Relaxed structures: Tl2ZrS3

One point defect at a time was put into Tl2ZrS3: S vacancy (1-fold site); S vacancy (3-fold site); Zr vacancy. The perfect cell has 24 atoms. Its lattice was held, and the atoms relaxed.

Tl2ZrS3 (P21/m), relaxed in r2SCAN+rVV10:
{"group": "P2_1/m", "cell": {"a": 7.896, "b": 3.772, "c": 10.269, "beta": 97.32}, "sites": [["S", "2e", 0.1358, 0.75, 0.6917], ["S", "2e", 0.3105, 0.25, 0.9846], ["S", "2e", 0.456, 0.75, 0.2875], ["Tl", "2e", 0.0628, 0.75, 0.1608], ["Tl", "2e", 0.2491, 0.25, 0.4967], ["Zr", "2e", 0.4118, 0.75, 0.8353]]}

Tl2ZrS3 (P21/m), relaxed in rVV10:
{"group": "P2_1/m", "cell": {"a": 7.934, "b": 3.826, "c": 10.398, "beta": 96.88}, "sites": [["S", "2e", 0.1346, 0.75, 0.6927], ["S", "2e", 0.3116, 0.25, 0.9843], ["S", "2e", 0.4545, 0.75, 0.2874], ["Tl", "2e", 0.0679, 0.75, 0.1575], ["Tl", "2e", 0.2487, 0.25, 0.4942], ["Zr", "2e", 0.4099, 0.75, 0.834]]}

A neutral S vacancy (3-fold site) in Tl2ZrS3 (P21/m), 24-atom cell, relaxed in r2SCAN+rVV10:
23
Lattice="0 -7.5446 0 7.896 0 0.0097 -1.3212 3.7723 10.1832" pbc="T T T"
S 5.474 -0.943 0.151
Tl 0.094 -4.715 1.461
Tl 0.278 -0.943 1.656
Zr 4.379 -6.743 1.753
Zr 4.379 -2.688 1.753
S 3.33 -4.715 2.76
S 3.24 -0.943 3.038
S 6.454 -2.849 3.1
S 6.454 0.963 3.1
Tl 5.299 -4.715 5.123
Tl 1.305 -2.911 5.055
Tl 1.305 1.025 5.055
Tl 5.392 -0.943 5.182
S 0.137 -0.943 6.989
S 0.177 -4.715 7.102
S 3.41 -2.809 7.247
S 3.41 0.923 7.247
Zr 2.067 -0.943 8.373
Zr 2.177 2.829 8.476
Tl 6.064 -2.819 8.75
Tl 6.064 0.933 8.75
S 1.297 -2.772 10.013
S 1.297 0.886 10.013

A neutral S vacancy (3-fold site) in Tl2ZrS3 (P21/m), 24-atom cell, relaxed in rVV10:
23
Lattice="0 -7.6525 0 7.9341 0 0.0367 -1.2929 3.8263 10.3168" pbc="T T T"
S 5.482 -0.957 0.182
Tl 0.177 -4.783 1.471
Tl 0.314 -0.957 1.646
Zr 4.401 -6.866 1.823
Zr 4.401 -2.7 1.823
S 3.36 -4.783 2.783
S 3.222 -0.957 3.122
S 6.498 -2.89 3.158
S 6.498 0.976 3.158
Tl 1.321 -2.964 5.091
Tl 1.321 1.051 5.091
Tl 5.337 -4.783 5.236
Tl 5.419 -0.957 5.297
S 0.139 -0.957 7.079
S 0.184 -4.783 7.226
S 3.454 -2.849 7.347
S 3.454 0.936 7.347
Zr 2.085 -0.957 8.464
Zr 2.213 2.87 8.583
Tl 6.119 -2.857 8.912
Tl 6.119 0.944 8.912
S 1.367 -2.799 10.151
S 1.367 0.886 10.151

A neutral Zr vacancy in Tl2ZrS3 (P21/m), 24-atom cell, relaxed in r2SCAN+rVV10:
23
Lattice="0 -7.5446 0 7.896 0 0.0097 -1.3212 3.7723 10.1832" pbc="T T T"
S 5.511 -4.715 0.315
S 5.562 -0.943 0.411
Tl 0.904 -4.715 1.398
Zr 4.317 -6.617 1.547
Zr 4.317 -2.814 1.547
Tl 0.304 -0.943 1.719
S 3.066 -0.943 2.947
S 3.353 -4.715 3.055
S 6.157 -2.57 3.559
S 6.157 0.684 3.559
Tl 5.759 -4.715 4.8
Tl 1.268 -2.937 5.193
Tl 4.576 -0.943 5.193
Tl 1.268 1.051 5.193
S -0.646 -4.715 6.776
S 3.679 -2.677 6.956
S 3.679 0.79 6.956
S 0.289 -0.943 7.077
Zr 2.292 -0.943 8.477
Tl 6.208 -2.774 8.612
Tl 6.208 0.888 8.612
S 1.268 -2.81 9.959
S 1.268 0.923 9.959

A neutral Zr vacancy in Tl2ZrS3 (P21/m), 24-atom cell, relaxed in rVV10:
23
Lattice="0 -7.6525 0 7.9341 0 0.0367 -1.2929 3.8263 10.3168" pbc="T T T"
S 5.551 -4.783 0.357
S 5.58 -0.957 0.417
Tl 0.807 -4.783 1.488
Zr 4.356 -6.727 1.584
Zr 4.356 -2.839 1.584
Tl 0.401 -0.957 1.661
S 3.115 -0.957 3.008
S 3.373 -4.783 3.132
S 6.274 -2.616 3.549
S 6.274 0.703 3.549
Tl 5.701 -4.783 4.843
Tl 1.288 -2.963 5.256
Tl 4.717 -0.957 5.317
Tl 1.288 1.049 5.256
S -0.671 -4.783 6.804
S 3.701 -2.717 7.113
S 3.701 0.803 7.113
S 0.285 -0.957 7.212
Zr 2.308 -0.957 8.61
Tl 6.254 -2.843 8.76
Tl 6.254 0.929 8.76
S 1.305 -2.845 10.125
S 1.305 0.932 10.125
